LuScTa2O8 (I-4)

LuScTa2O8 was built from LaScNb2O8 (I-4; itself made from LaNbO4 by substitution) by replacing Nb by Ta, then replacing La by Lu.

VASP relaxed the cell in PBE, with PBE PAW potentials (O, Sc_sv, Lu_3, Ta_pv), a 520 eV cutoff, Gaussian smearing of 0.02 eV. That geometry also served for LAK (VASP). A copy was also relaxed with the machine-learned potential MACE-MPA-0.

Computing times, on virtual CPUs of a shared server
Method | k-points | One run
PBE (VASP) | 7×7×7 | 3.3 min on 2 CPUs
LAK (VASP) | 7×7×7 | 6.5 min on 6 CPUs
MACE-MPA-0 | n/a | under 1 s on 1 CPU
One run is the wall time to compute the 12-atom cell from scratch, at fixed geometry with those k-points, plus any analysis of its bands, orbitals and charges, which differs between methods.

A machine-learned potential finds that this structure, once disturbed, distorts and gains at least 12 meV per atom. PBE (VASP): With the Lu_3 pseudopotential, Lu's bonds to O and F come out up to about 1% shorter than in all-electron runs with the same functional, and volumes up to 4% smaller.

The crystal is tetragonal (I-4). Its primitive cell in POSCAR format:
LuScTa2O8
1.0
-2.5503 -2.5503 5.3541
2.5503 2.5503 5.3541
-2.5503 2.5503 -5.3541
O Sc Ta Lu
8 1 2 1
Direct
0.2135 0.6634 0.0585
0.9096 0.3459 0.9429
0.403 0.9668 0.0571
0.6049 0.155 0.9415
0.6541 0.597 0.5638
0.845 0.7865 0.4499
0.3366 0.3951 0.5501
0.0332 0.0904 0.4362
0 0 0
0.5 0.5 0
0.75 0.25 0.5
0.25 0.75 0.5

Band gap (eV): PBE gives 3.84, LAK gives 4.49
Formation energy (eV/atom): PBE gives −3.202, MACE-MPA-0 gives −3.364
Volume per atom (Å³): PBE gives 11.61, MACE-MPA-0 gives 11.66
Harmonic-mean electron mass (m_e): PBE gives 2.721, LAK gives 2.671
Harmonic-mean hole mass (m_e): PBE gives 1.89, LAK gives 1.96

In PBE the gap is indirect; the valence edge is mainly O p; the conduction edge is mainly Ta d and Sc d.

At 0 K, MACE-MPA-0 finds it unstable against strain.